Relaxed structures: Nb5N6

In Nb5N6, every N atom was replaced by C, P or As. Each began in the structure of Nb5N6, and the atoms and the lattice relaxed within its symmetry.

Nb5P6 (P63/mcm), relaxed in r2SCAN (VASP):
{"group": "P6_3/mcm", "cell": {"a": 6.082, "c": 11.682}, "sites": [["Nb", "4d", "1/3", "2/3", 0], ["Nb", "6g", 0, 0.3383, 0.25], ["P", "12k", 0, 0.3189, 0.621]]}
